Relaxed structures: AlAs

Superlattices of AlAs and AlSb were built with (0001) interfaces. Each has n planes of As and then n of Sb, and n was varied. Each stands free: its atoms and lattice relaxed, so the two kinds of layer share one in-plane lattice. The two pure crystals are given unstrained, in the same structure.

AlAs (P63/mmc), relaxed in sX-LDA (VASP):
{"group": "P6_3/mmc", "cell": {"a": 3.687, "c": 5.863}, "sites": [["Al", "2a", 0, 0, 0], ["As", "2c", "1/3", "2/3", 0.25]]}

Al2SbAs (P-6m2), 1 + 1 superlattice, relaxed in PBEsol (VASP):
{"group": "P-6m2", "cell": {"a": 3.784, "c": 6.621}, "sites": [["Al", "2g", 0, 0, 0.2768], ["As", "1d", "1/3", "2/3", 0.5], ["Sb", "1e", "2/3", "1/3", 0]]}

Al2SbAs (P-6m2), 1 + 1 superlattice, relaxed in OFR2 (VASP):
{"group": "P-6m2", "cell": {"a": 3.798, "c": 6.564}, "sites": [["Al", "2g", 0, 0, 0.2756], ["As", "1d", "1/3", "2/3", 0.5], ["Sb", "1e", "2/3", "1/3", 0]]}

Al2SbAs (P-6m2), 1 + 1 superlattice, relaxed in HSE06 (VASP):
{"group": "P-6m2", "cell": {"a": 3.795, "c": 6.574}, "sites": [["Al", "2g", 0, 0, 0.2759], ["As", "1d", "1/3", "2/3", 0.5], ["Sb", "1e", "2/3", "1/3", 0]]}

Al2SbAs (P-6m2), 1 + 1 superlattice, relaxed in sX-LDA (VASP):
{"group": "P-6m2", "cell": {"a": 3.742, "c": 6.499}, "sites": [["Al", "2g", 0, 0, 0.2761], ["As", "1d", "1/3", "2/3", 0.5], ["Sb", "1e", "2/3", "1/3", 0]]}

Al2SbAs (P-3m1), 2 + 2 superlattice, unstable to distortion according to a learned potential, relaxed in PBEsol (VASP):
{"group": "P-3m1", "cell": {"a": 3.807, "c": 13.083}, "sites": [["Al", "1a", 0, 0, 0], ["Al", "1b", 0, 0, 0.5], ["Al", "2c", 0, 0, 0.2752], ["As", "2d", "1/3", "2/3", 0.6154], ["Sb", "2d", "1/3", "2/3", 0.1338]]}

Al2SbAs (P-3m1), 2 + 2 superlattice, unstable to distortion according to a learned potential, relaxed in HSE06 (VASP):
{"group": "P-3m1", "cell": {"a": 3.823, "c": 12.953}, "sites": [["Al", "1a", 0, 0, 0], ["Al", "1b", 0, 0, 0.5], ["Al", "2c", 0, 0, 0.2738], ["As", "2d", "1/3", "2/3", 0.6157], ["Sb", "2d", "1/3", "2/3", 0.1335]]}

Al2SbAs (P-6m2), 3 + 3 superlattice, relaxed in r2SCAN (VASP):
{"group": "P-6m2", "cell": {"a": 3.849, "c": 19.382}, "sites": [["Al", "2g", 0, 0, 0.0913], ["Al", "2g", 0, 0, 0.2736], ["Al", "2g", 0, 0, 0.4248], ["As", "1f", "2/3", "1/3", 0.5], ["As", "2h", "1/3", "2/3", 0.3457], ["Sb", "1c", "1/3", "2/3", 0], ["Sb", "2i", "2/3", "1/3", 0.1787]]}

Al2SbAs (P-6m2), 3 + 3 superlattice, relaxed in PBEsol (VASP):
{"group": "P-6m2", "cell": {"a": 3.82, "c": 19.508}, "sites": [["Al", "2g", 0, 0, 0.0912], ["Al", "2g", 0, 0, 0.2739], ["Al", "2g", 0, 0, 0.4249], ["As", "1f", "2/3", "1/3", 0.5], ["As", "2h", "1/3", "2/3", 0.3459], ["Sb", "1c", "1/3", "2/3", 0], ["Sb", "2i", "2/3", "1/3", 0.1791]]}

Al2SbAs (P-6m2), 3 + 3 superlattice, relaxed in HSE06 (VASP):
{"group": "P-6m2", "cell": {"a": 3.825, "c": 19.453}, "sites": [["Al", "2g", 0, 0, 0.0906], ["Al", "2g", 0, 0, 0.274], ["Al", "2g", 0, 0, 0.4249], ["As", "1f", "2/3", "1/3", 0.5], ["As", "2h", "1/3", "2/3", 0.3455], ["Sb", "1c", "1/3", "2/3", 0], ["Sb", "2i", "2/3", "1/3", 0.1786]]}

AlSb (P63/mmc), relaxed in r2SCAN (VASP):
{"group": "P6_3/mmc", "cell": {"a": 4.142, "c": 6.299}, "sites": [["Al", "2a", 0, 0, 0], ["Sb", "2c", "1/3", "2/3", 0.25]]}

AlSb (P63/mmc), relaxed in PBEsol (VASP):
{"group": "P6_3/mmc", "cell": {"a": 4.11, "c": 6.326}, "sites": [["Al", "2a", 0, 0, 0], ["Sb", "2c", "1/3", "2/3", 0.25]]}

AlSb (P63/mmc), relaxed in OFR2 (VASP):
{"group": "P6_3/mmc", "cell": {"a": 4.112, "c": 6.304}, "sites": [["Al", "2a", 0, 0, 0], ["Sb", "2c", "1/3", "2/3", 0.25]]}

AlSb (P63/mmc), relaxed in HSE06 (VASP):
{"group": "P6_3/mmc", "cell": {"a": 4.126, "c": 6.282}, "sites": [["Al", "2a", 0, 0, 0], ["Sb", "2c", "1/3", "2/3", 0.25]]}

AlSb (P63/mmc), relaxed in sX-LDA (VASP):
{"group": "P6_3/mmc", "cell": {"a": 4.059, "c": 6.233}, "sites": [["Al", "2a", 0, 0, 0], ["Sb", "2c", "1/3", "2/3", 0.25]]}
